Relaxed structures from a DFT study of interstitial As in HfO2 (P21/c)

They can include metastable forms and reference structures, such as a clean host or a free molecule. Learned potentials proposed many of the starting structures, and made any amorphous part.

A periodic cell (AsHf48O96, charge -2, atomic moments summing to 0.8 μB), relaxed in r2SCAN:
145
Lattice="-4.249 10.3634 -5.2171 -4.249 -10.3634 -5.2171 -6.8419 0 10.4537" pbc="T T T"
Hf -7.583 0.197 -8.937
O -8.67 -1.342 -7.713
O -6.851 -4.312 -7.029
O -6.831 0.865 -7.036
Hf -10.199 -0.183 -6.746
Hf -7.897 2.446 -6.354
Hf -8.012 -2.805 -6.308
O -6.305 -1.723 -6.029
O -6.383 3.656 -5.766
O -4.495 -9.124 -5.352
O -9.547 1.303 -5.371
O -4.514 -3.961 -5.326
O -4.484 1.301 -5.344
O -4.482 6.423 -5.337
O -9.075 -1.226 -5.102
O -7.278 -3.443 -4.408
O -7.234 1.712 -4.447
O -7.275 6.898 -4.43
Hf -5.595 -7.574 -4.137
Hf -10.657 -2.362 -4.126
Hf -5.556 -2.347 -4.136
Hf -5.54 2.851 -4.093
Hf -5.556 7.965 -4.15
Hf -8.455 -4.95 -3.693
Hf -3.338 0.248 -3.701
Hf -8.433 0.257 -3.719
Hf -8.448 5.394 -3.685
Hf -3.35 5.402 -3.723
Hf -3.542 -5.024 -3.649
O -6.762 -6.042 -3.423
O -11.838 -0.875 -3.42
O -6.73 -0.864 -3.413
O -6.763 4.284 -3.308
O -4.872 -9.022 -2.769
O -10.019 -3.837 -2.713
O -5.007 -3.787 -2.687
O -10.01 1.337 -2.742
O -4.902 1.342 -2.707
O -4.908 6.514 -2.731
O -4.551 -6.49 -2.463
O -9.527 -1.325 -2.482
O -4.409 -1.305 -2.501
O -9.522 3.849 -2.497
O -4.417 3.86 -2.48
O -2.681 -4.359 -1.814
O -7.741 -4.309 -1.797
O -12.832 0.803 -1.844
O -7.684 0.89 -1.826
O -2.605 0.88 -1.797
O -7.672 6.084 -1.808
Hf -6.044 -5.384 -1.481
Hf -11.1 -0.225 -1.527
Hf -5.995 -0.213 -1.524
Hf -5.993 4.963 -1.498
Hf -8.893 -2.795 -1.075
Hf -3.779 -2.805 -1.104
Hf -8.892 2.388 -1.075
Hf -3.788 2.371 -1.081
Hf -8.829 7.573 -1.091
O -12.169 3.223 -0.973
O -7.197 -6.886 -0.787
O -12.253 -1.723 -0.784
O -7.166 -1.712 -0.802
O -2.043 -1.738 -0.846
O -7.149 3.451 -0.778
O -2.084 3.462 -0.814
O -7.127 8.687 -0.793
O -10.287 6.495 -0.158
O -10.444 -3.929 -0.096
O -5.346 -3.913 -0.112
O -10.406 1.197 -0.111
O -5.343 1.248 -0.106
O -5.324 6.453 -0.111
O -9.962 -6.436 0.132
O -4.876 -6.413 0.129
O -9.952 -1.286 0.146
O -4.847 -1.262 0.115
O -9.848 3.857 0.102
O -4.856 3.931 0.129
O -13.192 1.528 0.668
O -8.127 -8.65 0.798
O -13.243 -3.476 0.819
O -8.123 -3.465 0.791
O -8.109 1.686 0.815
O -3.045 1.713 0.8
O -8.078 6.894 0.82
Hf -6.415 -7.541 1.092
Hf -11.53 -2.386 1.114
Hf -6.409 -2.39 1.089
Hf -11.557 2.723 1.08
Hf -6.43 2.812 1.102
Hf -9.309 -4.949 1.54
Hf -9.29 0.201 1.535
Hf -4.201 0.204 1.531
Hf -9.35 5.395 1.525
O -7.596 -6.033 1.804
O -12.715 -0.914 1.845
O -7.58 -0.888 1.822
O -2.473 -0.868 1.788
O -7.599 4.311 1.814
O -13.07 3.471 2.321
O -10.904 -3.852 2.519
O -5.747 -3.85 2.479
O -10.853 1.298 2.503
O -5.762 1.328 2.506
O -10.766 6.665 2.582
O -10.391 -6.494 2.747
O -5.266 -1.326 2.726
O -5.287 3.845 2.731
O -10.388 -1.344 2.753
O -10.364 3.837 2.752
O -8.557 -4.239 3.375
O -8.557 0.861 3.437
O -3.435 0.89 3.403
O -8.545 6.051 3.434
Hf -12.042 4.918 3.584
Hf -11.981 -5.411 3.703
Hf -6.873 -5.411 3.736
Hf -11.962 -0.207 3.708
Hf -6.842 -0.219 3.707
Hf -6.86 4.972 3.697
Hf -9.727 -8.034 4.104
Hf -9.747 2.389 4.146
Hf -4.639 2.372 4.142
Hf -9.753 -2.782 4.182
Hf -9.74 7.564 4.157
O -8.007 -1.738 4.411
O -8.013 3.455 4.42
O -6.205 1.267 5.108
O -10.886 -1.176 5.323
O -5.72 -1.238 5.338
O -10.832 9.092 5.35
O -10.882 -6.5 5.354
O -10.803 3.906 5.359
O -9.009 1.753 6.044
As -8.049 -5.12 6.098
O -9.281 -3.041 6.186
Hf -7.323 -2.329 6.335
Hf -7.282 2.825 6.311
Hf -5.064 0.21 6.736
O -8.404 -0.734 7.003
O -8.462 4.315 7.031
O -6.62 1.371 7.715
O -6.154 -1.271 7.963
Hf -7.723 -0.202 8.925

A periodic cell (AsHf48O96, atomic moments summing to 0.7 μB), relaxed in r2SCAN:
145
Lattice="-4.249 10.3634 -5.2171 -4.249 -10.3634 -5.2171 -6.8419 0 10.4537" pbc="T T T"
Hf -7.783 0.1 -8.788
O -8.789 -1.348 -7.645
O -6.842 -4.281 -7.032
O -6.867 0.86 -7.049
Hf -10.318 -0.207 -6.696
Hf -8.014 -2.8 -6.277
Hf -8.034 2.372 -6.315
O -6.315 3.457 -6.027
O -6.377 -1.645 -5.866
O -4.512 -9.109 -5.305
O -4.486 -3.912 -5.34
O -4.487 1.246 -5.343
O -9.586 1.257 -5.343
O -4.52 6.393 -5.328
O -9.137 -1.252 -5.084
O -4.151 9.003 -5.049
O -7.28 -3.475 -4.4
O -7.258 1.707 -4.44
O -7.33 6.866 -4.429
Hf -5.574 -7.556 -4.134
Hf -10.684 -2.372 -4.116
Hf -5.563 -2.373 -4.101
Hf -5.56 2.807 -4.134
Hf -5.652 7.947 -4.108
Hf -8.463 -4.96 -3.682
Hf -3.34 -4.961 -3.7
Hf -8.41 0.209 -3.727
Hf -3.346 0.216 -3.691
Hf -8.486 5.376 -3.686
Hf -3.353 5.388 -3.701
O -6.749 -6.053 -3.411
O -11.854 -0.863 -3.387
O -6.733 -0.881 -3.365
O -6.755 4.298 -3.406
O -9.951 1.345 -2.78
O -4.99 -9.013 -2.695
O -4.917 -3.862 -2.72
O -10.044 -3.843 -2.71
O -4.909 1.335 -2.727
O -4.911 6.508 -2.727
O -4.423 -6.519 -2.504
O -9.489 -1.346 -2.515
O -4.43 -1.339 -2.491
O -4.434 3.848 -2.491
O -9.554 3.856 -2.492
O -12.66 1.189 -2.053
O -7.719 -4.311 -1.799
O -2.613 -4.316 -1.808
O -7.69 0.887 -1.812
O -2.603 0.876 -1.805
O -7.714 6.069 -1.81
Hf -10.961 -0.112 -1.632
Hf -6.007 -5.402 -1.528
Hf -5.998 -0.219 -1.506
Hf -5.983 4.99 -1.527
Hf -8.897 -2.805 -1.074
Hf -3.807 -2.823 -1.091
Hf -8.818 2.42 -1.103
Hf -3.78 2.378 -1.084
Hf -8.912 7.557 -1.079
O -7.19 -6.89 -0.811
O -12.288 -1.829 -0.836
O -7.176 -1.722 -0.793
O -2.125 -1.726 -0.807
O -7.139 3.502 -0.782
O -2.067 3.471 -0.803
O -7.215 8.656 -0.774
O -10.314 1.369 -0.165
O -10.462 -3.939 -0.098
O -5.379 -3.94 -0.112
O -5.343 1.266 -0.114
O -5.344 6.458 -0.113
O -4.871 -6.454 0.112
O -9.988 -6.45 0.134
O -9.937 -1.262 0.091
O -4.878 -1.261 0.123
As -12.733 0.007 0.08
O -4.841 3.943 0.12
O -9.948 3.979 0.113
O -8.108 -8.696 0.691
O -8.152 -3.472 0.811
O -8.097 1.729 0.815
O -3.043 1.723 0.802
O -8.152 6.905 0.809
O -13.268 1.851 0.876
Hf -6.449 -7.558 1.062
Hf -11.538 -2.421 1.11
Hf -6.444 -2.374 1.093
Hf -6.417 2.827 1.1
Hf -11.494 2.871 1.096
Hf -9.32 -4.971 1.53
Hf -9.326 0.235 1.491
Hf -4.228 0.223 1.516
Hf -9.316 5.419 1.53
O -7.623 -6.077 1.818
O -7.622 -0.872 1.811
O -2.535 -0.881 1.816
O -12.7 4.348 1.818
O -7.608 4.32 1.816
O -12.955 -1.273 2.132
O -10.889 -3.854 2.506
O -5.786 -3.847 2.499
O -10.917 1.323 2.466
O -5.795 1.343 2.499
O -10.903 6.53 2.51
O -10.419 -6.508 2.743
O -10.438 -1.322 2.713
O -5.316 -1.332 2.735
O -10.406 3.845 2.734
O -5.306 3.863 2.732
O -10.395 9.054 2.782
O -8.578 -4.292 3.409
O -8.597 0.872 3.404
O -3.498 0.88 3.387
O -8.603 6.034 3.416
Hf -11.99 -5.391 3.716
Hf -6.866 -5.386 3.704
Hf -11.999 -0.261 3.73
Hf -6.881 -0.212 3.696
Hf -11.995 4.953 3.712
Hf -6.882 4.965 3.707
Hf -9.776 -7.941 4.137
Hf -9.754 -2.802 4.144
Hf -9.768 2.358 4.138
Hf -4.663 2.378 4.118
Hf -9.812 7.503 4.148
O -8.055 -1.701 4.432
O -8.052 3.457 4.431
O -8.056 -6.834 4.461
O -6.227 -3.899 5.111
O -6.225 1.262 5.116
O -10.849 -6.424 5.343
O -10.843 -1.263 5.346
O -5.74 -1.248 5.349
O -10.839 3.904 5.349
O -9.016 -3.451 6.029
O -9.013 1.704 6.026
O -8.996 6.816 5.982
Hf -7.3 -2.356 6.321
Hf -7.312 2.804 6.318
Hf -5.076 0.253 6.732
O -8.471 -0.87 7.056
O -8.485 4.291 7.057
O -6.638 1.331 7.745
Hf -7.745 -0.232 8.965

A periodic cell (AsHf48O96, charge +2, atomic moments summing to 0.8 μB), relaxed in r2SCAN:
145
Lattice="-4.249 10.3634 -5.2171 -4.249 -10.3634 -5.2171 -6.8419 0 10.4537" pbc="T T T"
Hf -7.9 0.192 -8.779
O -8.743 -1.323 -7.668
O -6.856 -4.303 -7.023
O -6.909 0.855 -7.043
Hf -10.329 -0.216 -6.675
Hf -8.027 -2.806 -6.284
Hf -8.033 2.402 -6.289
O -6.312 -1.705 -6.047
O -6.308 3.463 -6.029
O -4.489 1.258 -5.357
O -4.497 -9.096 -5.294
O -4.481 -3.918 -5.346
O -9.589 1.257 -5.324
O -4.498 6.419 -5.325
O -9.122 -1.256 -5.1
O -7.283 -3.448 -4.413
O -7.263 1.736 -4.427
O -7.314 6.892 -4.418
Hf -5.613 -7.522 -4.137
Hf -10.674 -2.392 -4.129
Hf -5.552 -2.377 -4.143
Hf -5.553 2.825 -4.131
Hf -5.631 7.959 -4.126
Hf -8.465 -4.957 -3.689
Hf -3.342 -4.955 -3.695
Hf -8.396 0.217 -3.741
Hf -3.344 0.217 -3.693
Hf -8.47 5.387 -3.685
Hf -3.353 5.393 -3.694
O -6.746 -6.028 -3.415
O -11.816 -0.852 -3.395
O -6.703 -0.858 -3.437
O -6.741 4.315 -3.411
O -9.979 1.325 -2.757
O -5.034 -8.983 -2.677
O -10.031 -3.846 -2.705
O -4.914 -3.846 -2.733
O -4.905 1.343 -2.733
O -4.912 6.53 -2.718
O -4.423 -6.51 -2.507
O -9.454 -1.362 -2.524
O -4.42 -1.336 -2.501
O -9.543 3.841 -2.493
O -4.427 3.859 -2.496
O -7.709 -4.322 -1.799
O -2.606 -4.314 -1.81
O -12.801 0.925 -1.785
O -7.697 0.867 -1.821
O -2.603 0.878 -1.802
O -7.72 6.056 -1.8
Hf -10.885 -0.181 -1.639
Hf -5.994 -5.4 -1.523
Hf -5.983 -0.215 -1.525
Hf -5.988 4.986 -1.525
Hf -8.849 -2.823 -1.081
Hf -3.798 -2.813 -1.097
Hf -8.812 2.409 -1.101
Hf -3.789 2.38 -1.089
Hf -8.912 7.546 -1.079
O -7.176 -6.908 -0.8
O -12.292 -1.79 -0.834
O -7.155 -1.724 -0.809
O -2.086 -1.731 -0.81
O -7.133 3.485 -0.789
O -2.064 3.468 -0.809
O -7.201 8.63 -0.782
O -10.329 1.343 -0.155
O -10.453 -3.932 -0.098
O -5.359 -3.933 -0.115
O -5.344 1.259 -0.119
O -5.35 6.448 -0.105
O -10.47 6.452 -0.102
O -9.98 -6.441 0.13
O -4.86 -6.442 0.112
O -9.952 -1.261 0.085
O -4.859 -1.256 0.12
As -12.645 0.046 0.148
O -4.838 3.94 0.119
O -9.95 3.968 0.118
O -8.148 -8.653 0.825
O -13.252 -3.469 0.823
O -8.144 -3.466 0.811
O -8.1 1.73 0.815
O -3.053 1.734 0.813
O -8.15 6.911 0.82
O -13.257 1.736 0.876
Hf -6.431 -7.56 1.074
Hf -11.473 -2.512 1.084
Hf -6.42 -2.377 1.091
Hf -6.402 2.819 1.101
Hf -11.46 2.888 1.104
Hf -9.29 -4.987 1.534
Hf -9.287 0.23 1.506
Hf -4.224 0.221 1.525
Hf -9.303 5.42 1.537
O -7.601 -6.067 1.821
O -12.811 -0.91 1.801
O -7.609 -0.879 1.809
O -2.497 -0.852 1.814
O -12.712 4.313 1.813
O -7.596 4.32 1.814
O -10.877 -3.879 2.506
O -5.787 -3.856 2.501
O -10.915 1.32 2.453
O -5.788 1.339 2.506
O -10.897 6.52 2.511
O -10.415 -6.501 2.731
O -10.472 -1.35 2.701
O -5.304 -1.34 2.733
O -10.397 3.846 2.729
O -5.288 3.851 2.735
O -10.399 9.041 2.771
O -8.577 -4.312 3.424
O -8.6 0.859 3.409
O -3.513 0.857 3.441
O -8.594 6.035 3.438
Hf -12.001 -5.383 3.707
Hf -6.859 -5.392 3.704
Hf -11.974 -0.195 3.73
Hf -6.864 -0.214 3.701
Hf -11.987 4.961 3.71
Hf -6.867 4.954 3.695
Hf -9.819 -7.891 4.126
Hf -9.748 -2.802 4.145
Hf -9.749 2.371 4.142
Hf -4.658 2.38 4.15
Hf -9.801 7.512 4.14
O -8.05 -6.896 4.446
O -8.044 -1.711 4.427
O -8.036 3.447 4.418
O -6.219 1.251 5.125
O -10.84 -6.433 5.34
O -10.838 -1.244 5.333
O -10.833 3.92 5.341
O -5.728 -1.251 5.357
O -10.918 9.078 5.387
O -9.018 -3.448 6.035
O -9.018 1.717 6.028
Hf -7.301 -2.368 6.317
Hf -7.308 2.804 6.309
Hf -5.084 0.209 6.749
O -8.463 -0.861 7.047
O -8.475 4.312 7.037
O -6.63 1.349 7.747
Hf -7.753 -0.222 8.94

A periodic cell (AsHf48O96, charge +4, atomic moments summing to 0.9 μB), relaxed in r2SCAN:
145
Lattice="-4.249 10.3634 -5.2171 -4.249 -10.3634 -5.2171 -6.8419 0 10.4537" pbc="T T T"
Hf -7.611 0.21 -8.912
O -8.709 -1.333 -7.714
O -6.886 -4.323 -7.007
O -6.877 0.871 -7.01
Hf -10.237 -0.197 -6.741
Hf -8.043 -2.8 -6.303
Hf -8.026 2.395 -6.309
O -6.303 -1.748 -6.04
O -6.311 3.481 -6.032
O -4.501 -9.109 -5.33
O -4.549 -3.947 -5.32
O -9.605 1.295 -5.339
O -4.49 1.252 -5.332
O -4.493 6.439 -5.336
O -9.118 -1.23 -5.109
O -7.324 -3.436 -4.38
O -7.308 1.769 -4.409
Hf -5.57 2.829 -4.162
Hf -5.563 -7.574 -4.136
Hf -5.62 -2.37 -4.12
Hf -10.672 -2.349 -4.117
Hf -5.57 7.984 -4.131
Hf -8.492 -4.966 -3.693
Hf -3.342 -4.998 -3.722
Hf -8.484 0.248 -3.726
Hf -3.322 0.217 -3.716
Hf -8.401 5.389 -3.669
Hf -3.363 5.406 -3.696
O -6.728 -0.791 -3.485
O -6.767 -6.057 -3.428
O -11.858 -0.861 -3.391
O -6.735 4.322 -3.403
O -4.936 -9.036 -2.725
O -4.891 -3.854 -2.749
O -10.069 -3.846 -2.706
O -10.033 1.334 -2.718
O -4.91 1.361 -2.745
O -4.934 6.521 -2.727
O -4.439 -6.524 -2.522
O -9.542 -1.339 -2.499
O -4.426 -1.321 -2.526
O -9.533 3.82 -2.479
O -4.432 3.845 -2.496
O -2.553 -4.321 -1.869
O -7.753 -4.31 -1.774
O -12.841 0.869 -1.767
O -7.722 0.863 -1.815
O -2.618 0.861 -1.82
O -7.687 6.073 -1.805
Hf -5.952 -0.052 -1.671
Hf -6.035 -5.425 -1.601
Hf -11.128 -0.206 -1.513
Hf -5.972 4.961 -1.507
Hf -3.629 -2.816 -1.216
Hf -9.03 -2.831 -1.14
Hf -8.881 2.353 -1.069
Hf -3.768 2.385 -1.079
O -7.142 -1.768 -1.031
Hf -8.808 7.556 -1.015
O -7.168 -6.899 -0.805
O -12.275 -1.735 -0.786
O -2.032 -1.707 -0.834
O -2.066 3.437 -0.801
O -7.175 3.46 -0.799
O -7.175 8.679 -0.767
O -5.4 -3.825 -0.231
O -10.453 -3.947 -0.082
O -5.342 1.247 -0.112
O -10.473 1.257 -0.102
O -5.362 6.444 -0.1
O -4.883 -1.264 0.028
O -9.987 -6.441 0.122
O -4.881 -6.339 0.098
O -9.965 -1.267 0.111
O -9.976 3.909 0.129
O -4.865 3.925 0.119
As -6.238 -2.374 0.291
O -3.073 -3.468 0.722
O -8.135 -8.628 0.818
O -13.268 -3.457 0.836
O -8.159 -3.39 0.827
O -13.284 1.72 0.828
O -8.153 1.713 0.813
O -3.05 1.703 0.823
O -8.156 6.919 0.846
Hf -6.426 -7.548 1.087
Hf -11.57 -2.37 1.109
Hf -11.57 2.792 1.112
Hf -6.447 2.817 1.08
Hf -9.387 -5.059 1.533
Hf -9.379 0.242 1.517
Hf -9.326 5.395 1.548
Hf -4.203 0.241 1.565
O -7.624 -6.051 1.839
O -12.722 -0.857 1.818
O -2.561 -0.918 1.822
O -7.646 -0.844 1.786
O -12.714 4.304 1.809
O -7.618 4.31 1.811
O -5.774 -3.953 2.547
O -10.886 -3.865 2.542
O -10.915 1.334 2.513
O -5.797 1.332 2.522
O -10.893 6.523 2.494
Hf -7.326 -2.668 2.582
O -10.399 -6.493 2.733
O -10.41 -1.351 2.732
O -10.403 3.843 2.729
O -5.309 3.847 2.729
O -10.417 9.032 2.763
O -5.466 -1.401 2.887
O -8.495 -4.168 3.349
O -8.604 0.866 3.425
O -3.494 0.865 3.415
O -8.602 6.037 3.437
Hf -12.027 -5.41 3.708
Hf -12.013 -0.2 3.706
Hf -6.902 4.939 3.699
Hf -11.942 4.954 3.7
Hf -6.804 -5.525 3.752
Hf -6.829 -0.018 3.781
Hf -9.778 2.38 4.148
Hf -9.779 -7.997 4.161
Hf -9.951 -2.794 4.225
Hf -4.62 2.413 4.154
Hf -9.76 7.564 4.159
O -8.019 -1.755 4.284
O -8.075 -6.894 4.439
O -8.045 3.443 4.427
O -6.231 -3.91 5.076
O -6.19 1.325 5.154
O -10.853 -6.444 5.332
O -10.853 -1.266 5.339
O -10.835 3.927 5.341
O -5.79 -1.206 5.406
O -10.854 9.106 5.363
O -9.03 -3.461 5.983
O -9.009 1.717 6.027
Hf -7.276 -2.388 6.339
Hf -7.326 2.812 6.327
Hf -5.062 0.232 6.783
O -8.466 -0.877 6.988
O -8.482 4.318 7.041
O -6.654 1.352 7.737
Hf -7.71 -0.19 8.915

A periodic cell (AsHf48O96, charge -1), relaxed in r2SCAN:
145
Lattice="-4.249 10.3634 -5.2171 -4.249 -10.3634 -5.2171 -6.8419 0 10.4537" pbc="T T T"
Hf -7.683 0.062 -8.816
O -8.751 -1.406 -7.688
O -6.898 -4.323 -7.02
O -7.001 0.59 -6.793
Hf -10.286 -0.211 -6.707
Hf -8.041 -2.827 -6.276
Hf -8.01 2.321 -6.302
O -6.299 -1.807 -5.986
O -6.319 3.493 -6.017
O -4.52 -9.124 -5.36
O -4.485 -3.827 -5.356
O -9.622 1.249 -5.292
O -4.505 1.28 -5.337
O -4.503 6.442 -5.341
O -9.125 -1.262 -5.082
O -7.301 -3.468 -4.38
O -7.299 1.754 -4.381
O -7.322 6.893 -4.411
Hf -5.513 -7.571 -4.155
Hf -10.69 -2.372 -4.113
Hf -5.577 -2.371 -4.123
Hf -5.571 2.826 -4.136
Hf -5.619 7.96 -4.129
Hf -8.455 -4.981 -3.675
Hf -3.317 -4.85 -3.745
Hf -8.468 0.226 -3.692
Hf -3.361 0.24 -3.693
Hf -8.482 5.384 -3.689
Hf -3.367 5.394 -3.709
O -6.744 -6.07 -3.404
O -11.866 -0.869 -3.397
O -6.751 -0.856 -3.413
O -6.758 4.32 -3.408
O -5.085 -9.11 -2.665
O -10.03 -3.842 -2.71
O -4.92 -3.831 -2.727
O -10.025 1.344 -2.713
O -4.929 1.342 -2.723
O -4.947 6.489 -2.732
O -4.423 -6.47 -2.491
O -9.56 -1.323 -2.469
O -4.438 -1.322 -2.491
O -4.445 3.845 -2.497
O -9.552 3.852 -2.492
O -12.8 0.938 -1.886
O -7.726 -4.314 -1.784
O -2.632 -4.297 -1.793
O -7.717 0.868 -1.794
O -2.628 0.867 -1.801
O -7.737 6.046 -1.793
Hf -6.003 -5.41 -1.528
Hf -11.136 -0.191 -1.514
Hf -6.002 -0.209 -1.519
Hf -6.004 4.973 -1.524
Hf -8.903 -2.804 -1.072
Hf -3.808 -2.798 -1.082
Hf -8.866 2.384 -1.098
Hf -3.779 2.382 -1.073
Hf -8.906 7.555 -1.073
O -7.184 -6.901 -0.798
O -12.311 -1.679 -0.766
O -7.183 -1.719 -0.798
O -2.09 -1.723 -0.808
O -12.255 3.415 -0.78
O -7.158 3.457 -0.805
O -2.077 3.452 -0.825
O -7.199 8.622 -0.781
O -10.465 -3.922 -0.102
O -5.374 -3.929 -0.112
O -10.397 1.282 -0.119
O -5.357 1.258 -0.108
O -5.36 6.434 -0.103
O -10.485 6.463 -0.09
O -9.982 -6.429 0.129
O -4.874 -6.447 0.112
O -4.878 -1.253 0.121
O -9.995 -1.244 0.137
O -4.864 3.93 0.123
O -9.916 3.976 0.099
O -13.011 1.143 0.609
O -8.151 -8.631 0.792
O -13.265 -3.483 0.807
O -8.166 -3.449 0.832
O -8.145 1.738 0.823
O -3.032 1.718 0.811
O -8.16 6.907 0.823
Hf -6.435 -7.555 1.091
Hf -11.557 -2.372 1.109
Hf -6.437 -2.376 1.094
Hf -11.399 2.804 1.073
Hf -6.435 2.82 1.097
Hf -9.332 -4.973 1.547
Hf -9.317 0.216 1.54
Hf -4.212 0.225 1.526
Hf -9.332 5.428 1.548
As -13.783 2.549 1.671
O -12.495 4.731 1.696
O -7.611 -6.042 1.826
O -7.603 -0.86 1.807
O -2.533 -0.898 1.819
O -7.608 4.331 1.812
O -12.797 -1.026 1.954
O -5.8 -3.855 2.508
O -10.897 -3.843 2.499
O -10.888 1.311 2.513
O -5.788 1.345 2.496
O -10.841 6.602 2.541
O -10.405 -6.522 2.733
O -10.405 -1.329 2.735
O -5.307 -1.343 2.73
O -10.39 3.837 2.727
O -5.305 3.853 2.737
O -10.407 9.076 2.756
O -3.522 0.839 3.444
O -8.575 0.874 3.429
O -8.574 6.069 3.437
O -8.605 -4.321 3.465
Hf -12.001 -5.361 3.687
Hf -6.879 -5.393 3.721
Hf -6.852 -0.203 3.7
Hf -11.992 5.008 3.678
Hf -6.873 4.971 3.709
Hf -12.009 -0.254 3.754
Hf -9.757 -2.766 4.133
Hf -9.765 2.374 4.149
Hf -4.651 2.382 4.139
Hf -9.749 -7.992 4.183
Hf -9.762 7.575 4.161
O -8.023 -1.703 4.409
O -8.04 3.46 4.423
O -6.221 1.27 5.113
O -10.97 -6.228 5.255
O -10.856 -1.21 5.346
O -5.726 -1.241 5.344
O -10.836 3.931 5.341
O -10.889 9.079 5.367
O -9.027 1.737 6.041
O -9.071 -3.291 6.059
Hf -7.284 -2.331 6.325
Hf -7.299 2.816 6.328
Hf -5.083 0.246 6.748
O -8.466 -0.826 7.025
O -8.481 4.319 7.023
O -6.661 1.341 7.726
Hf -7.749 -0.209 8.928

A periodic cell (AsHf24O48, charge -1), relaxed in r2SCAN:
73
Lattice="5.9776 -5.1817 -5.2301 5.9776 5.1817 -5.2301 3.3847 0 10.4407" pbc="T T T"
O 8.446 0.873 -7.059
Hf 10.155 -0.205 -6.765
Hf 7.291 2.403 -6.369
O 8.958 -1.711 -6.095
O 10.755 1.332 -5.343
O 11.194 -1.252 -5.117
O 6.206 -1.234 -5.13
O 6.246 3.967 -5.149
O 7.995 -3.453 -4.499
O 8.008 1.759 -4.431
Hf 9.706 -2.386 -4.183
Hf 9.737 2.823 -4.155
Hf 6.861 0.226 -3.732
Hf 11.787 0.21 -3.59
O 8.535 -0.89 -3.42
O 5.294 1.37 -2.767
O 5.278 -3.824 -2.739
O 10.224 1.322 -2.704
O 5.723 -1.311 -2.562
O 10.798 -1.363 -2.5
O 5.806 3.902 -2.493
O 7.685 -4.136 -1.936
O 7.491 0.759 -1.78
O 2.455 0.887 -1.848
Hf 4.165 -0.157 -1.576
Hf 9.26 -0.235 -1.475
Hf 14.4 -0.219 -1.541
O 12.499 0.523 -1.513
Hf 6.265 -2.702 -1.147
Hf 6.455 2.397 -1.129
O 8.298 3.203 -1.05
O 3.037 -1.71 -0.865
O 8.01 -1.717 -0.739
O 4.84 1.274 -0.172
O 9.96 1.237 -0.125
As 7.725 -4.665 0.019
O 5.321 -1.212 0.045
O 10.402 -1.273 0.102
O 7.133 1.84 0.788
O 12.252 1.795 0.788
Hf 8.94 2.809 0.974
Hf 8.668 -2.397 1.129
Hf 11.098 0.221 1.443
Hf 0.867 0.241 1.476
Hf 6.005 0.264 1.462
O 2.6 -0.808 1.731
O 12.863 -0.815 1.742
O 7.782 -0.673 1.718
O 7.661 4.34 1.833
O 6.746 -3.083 1.871
O 9.511 -3.864 2.45
O 4.443 1.334 2.407
O 9.552 1.374 2.443
O 4.94 -1.322 2.631
O 10.022 3.866 2.644
O 10.003 -1.319 2.705
O 6.722 0.862 3.389
Hf 3.461 -0.236 3.603
Hf 8.469 -0.16 3.649
Hf 5.669 -2.836 3.969
Hf 10.629 -2.786 4.067
Hf 5.609 2.414 4.113
O 7.343 -1.739 4.327
O 7.405 3.344 4.372
O 4.249 1.241 4.99
O 9.061 -3.906 5.073
O 9.128 1.276 5.062
O 4.541 -1.283 5.255
O 6.352 1.784 6.058
Hf 7.986 -2.352 6.252
Hf 8.046 2.824 6.285
Hf 5.128 0.244 6.661
O 6.859 -0.801 6.947

A periodic cell (AsHf24O48, charge +5), relaxed in HSE06:
73
Lattice="5.9776 -5.1817 -5.2301 5.9776 5.1817 -5.2301 3.3847 0 10.4407" pbc="T T T"
O 8.384 0.822 -7.002
Hf 10.087 -0.249 -6.795
Hf 7.26 2.389 -6.346
O 9.032 -1.8 -5.998
O 11.44 -1.202 -5.196
O 10.621 1.169 -5.187
O 6.209 -1.211 -5.138
O 6.165 3.917 -5.141
O 7.954 1.766 -4.383
Hf 10.086 -2.366 -4.3
O 7.966 -3.263 -4.167
Hf 9.608 2.868 -4.05
Hf 6.764 0.322 -3.784
Hf 11.993 0.207 -3.612
O 8.577 -1.004 -3.414
As 7.795 -2.381 -2.673
O 5.28 1.263 -2.718
O 10.382 1.388 -2.673
O 5.182 -3.91 -2.637
O 6.186 -1.653 -2.622
O 10.899 -1.276 -2.542
O 5.752 3.816 -2.544
O 7.577 -3.98 -1.897
O 7.634 0.828 -1.863
O 12.722 0.908 -1.793
O 2.399 0.858 -1.66
Hf 14.428 -0.21 -1.533
Hf 4.053 -0.131 -1.469
Hf 9.428 -0.047 -1.487
O 8.186 -1.796 -1.068
Hf 6.527 2.37 -1.145
Hf 6.013 -2.903 -0.785
O 3.036 -1.759 -0.774
O 8.167 3.534 -0.85
O 4.906 1.268 -0.13
O 9.972 1.322 -0.09
O 5.279 -1.247 0.108
O 10.369 -1.226 0.085
O 7.126 -3.456 0.767
O 12.256 1.743 0.805
O 7.159 1.772 0.775
Hf 8.914 -2.419 1.096
Hf 8.886 2.843 1.091
Hf 0.709 0.088 1.522
Hf 6.039 0.227 1.532
Hf 11.071 0.231 1.52
O 7.71 -0.876 1.712
O 12.769 -0.891 1.799
O 2.522 -0.743 1.831
O 7.727 4.345 1.824
O 9.549 -3.827 2.493
O 4.382 1.422 2.491
O 9.502 1.355 2.484
O 4.864 -1.271 2.721
O 9.988 -1.332 2.693
O 10.042 3.866 2.71
O 6.695 0.87 3.394
Hf 3.4 -0.174 3.716
Hf 8.433 -0.173 3.663
Hf 5.569 -2.742 4.145
Hf 10.606 -2.699 4.106
Hf 5.551 2.404 4.138
O 7.296 -1.71 4.412
O 7.244 3.478 4.421
O 9.163 -3.91 5.149
O 3.959 1.279 5.117
O 9.059 1.283 5.087
O 4.503 -1.21 5.334
O 6.258 1.711 6.038
Hf 7.971 -2.426 6.252
Hf 7.953 2.784 6.279
Hf 5.125 0.197 6.761
O 6.988 -0.846 7.109
